Relaxed structures: Ba2TiSnO6

In Ba2TiSnO6, every O atom was replaced by S or Se. Each began in the structure of Ba2TiSnO6, and the atoms and the lattice relaxed within its symmetry.

Ba2TiSnS6 (Fm-3m), unstable to distortion according to a learned potential, relaxed in PBEsol (VASP):
{"group": "Fm-3m", "cell": {"a": 9.758}, "sites": [["Ba", "8c", 0.25, 0.25, 0.25], ["S", "24e", 0, 0, 0.2556], ["Sn", "4a", 0, 0, 0], ["Ti", "4b", 0, 0, 0.5]]}

Ba2TiSnS6 (Fm-3m), unstable to distortion according to a learned potential, relaxed in LDA (our DFT code):
{"group": "Fm-3m", "cell": {"a": 9.672}, "sites": [["Ba", "8c", 0.25, 0.25, 0.25], ["S", "24e", 0, 0, 0.2557], ["Sn", "4a", 0, 0, 0], ["Ti", "4b", 0, 0, 0.5]]}

Ba2TiSnSe6 (Fm-3m), unstable to distortion according to a learned potential, relaxed in PBEsol (VASP):
{"group": "Fm-3m", "cell": {"a": 10.288}, "sites": [["Ba", "8c", 0.25, 0.25, 0.25], ["Se", "24e", 0, 0, 0.2567], ["Sn", "4a", 0, 0, 0], ["Ti", "4b", 0, 0, 0.5]]}

Ba2TiSnSe6 (Fm-3m), unstable to distortion according to a learned potential, relaxed in LDA (our DFT code):
{"group": "Fm-3m", "cell": {"a": 10.181}, "sites": [["Ba", "8c", 0.25, 0.25, 0.25], ["Se", "24e", 0, 0, 0.2432], ["Sn", "4b", 0, 0, 0.5], ["Ti", "4a", 0, 0, 0]]}
